Relaxed structures: V2TiMoS8

In V2TiMoS8, every Mo atom was replaced by W or Re. Each began in the structure of V2TiMoS8, and the atoms and the lattice relaxed within its symmetry.

V2TiMoS8 (Pmm2), spin-polarized, relaxed in rVV10:
{"group": "Pmm2", "cell": {"a": 3.249, "b": 12.019, "c": 5.654}, "sites": [["Mo", "1c", 0.5, 0, 0.165], ["S", "2g", 0, 0.1265, 0.3393], ["S", "2g", 0, 0.3761, 0.6744], ["S", "2h", 0.5, 0.1245, 0.8263], ["S", "2h", 0.5, 0.3728, 0.1613], ["Ti", "1b", 0, 0.5, 0.3281], ["V", "1a", 0, 0, 0.6683], ["V", "1d", 0.5, 0.5, 0.8363]]}

V2TiMoS8 (Pmm2), spin-polarized, relaxed in HSE06+D3(BJ):
{"group": "Pmm2", "cell": {"a": 3.14, "b": 11.624, "c": 5.482}, "sites": [["Mo", "1c", 0.5, 0, 0.1621], ["S", "2g", 0, 0.1286, 0.3387], ["S", "2g", 0, 0.3745, 0.6739], ["S", "2h", 0.5, 0.1284, 0.826], ["S", "2h", 0.5, 0.3693, 0.1617], ["Ti", "1b", 0, 0.5, 0.3246], ["V", "1a", 0, 0, 0.6733], ["V", "1d", 0.5, 0.5, 0.8397]]}

V2TiWS8 (Pmm2), spin-polarized, relaxed in rVV10:
{"group": "Pmm2", "cell": {"a": 3.247, "b": 12.093, "c": 5.646}, "sites": [["S", "2g", 0, 0.1259, 0.3393], ["S", "2g", 0, 0.3767, 0.6737], ["S", "2h", 0.5, 0.1248, 0.8276], ["S", "2h", 0.5, 0.3734, 0.1607], ["Ti", "1b", 0, 0.5, 0.3272], ["V", "1a", 0, 0, 0.6715], ["V", "1d", 0.5, 0.5, 0.8358], ["W", "1c", 0.5, 0, 0.1631]]}

V2TiWS8 (Pmm2), spin-polarized, relaxed in HSE06+D3(BJ):
{"group": "Pmm2", "cell": {"a": 3.142, "b": 11.662, "c": 5.487}, "sites": [["S", "2g", 0, 0.1285, 0.339], ["S", "2g", 0, 0.3749, 0.6736], ["S", "2h", 0.5, 0.1288, 0.8264], ["S", "2h", 0.5, 0.3697, 0.1614], ["Ti", "1b", 0, 0.5, 0.3241], ["V", "1a", 0, 0, 0.6755], ["V", "1d", 0.5, 0.5, 0.8398], ["W", "1c", 0.5, 0, 0.16]]}

V2TiReS8 (Pmm2), spin-polarized, relaxed in rVV10:
{"group": "Pmm2", "cell": {"a": 3.218, "b": 12.14, "c": 5.6}, "sites": [["Re", "1c", 0.5, 0, 0.1646], ["S", "2g", 0, 0.1252, 0.3374], ["S", "2g", 0, 0.3767, 0.6735], ["S", "2h", 0.5, 0.1245, 0.8296], ["S", "2h", 0.5, 0.3731, 0.1617], ["Ti", "1b", 0, 0.5, 0.3274], ["V", "1a", 0, 0, 0.6671], ["V", "1d", 0.5, 0.5, 0.8364]]}

V2TiReS8 (Pmm2), spin-polarized, relaxed in HSE06+D3(BJ):
{"group": "Pmm2", "cell": {"a": 3.115, "b": 11.651, "c": 5.427}, "sites": [["Re", "1c", 0.5, 0, 0.1662], ["S", "2g", 0, 0.1282, 0.3398], ["S", "2g", 0, 0.3742, 0.6727], ["S", "2h", 0.5, 0.1272, 0.8292], ["S", "2h", 0.5, 0.369, 0.1612], ["Ti", "1b", 0, 0.5, 0.3237], ["V", "1a", 0, 0, 0.6665], ["V", "1d", 0.5, 0.5, 0.8379]]}
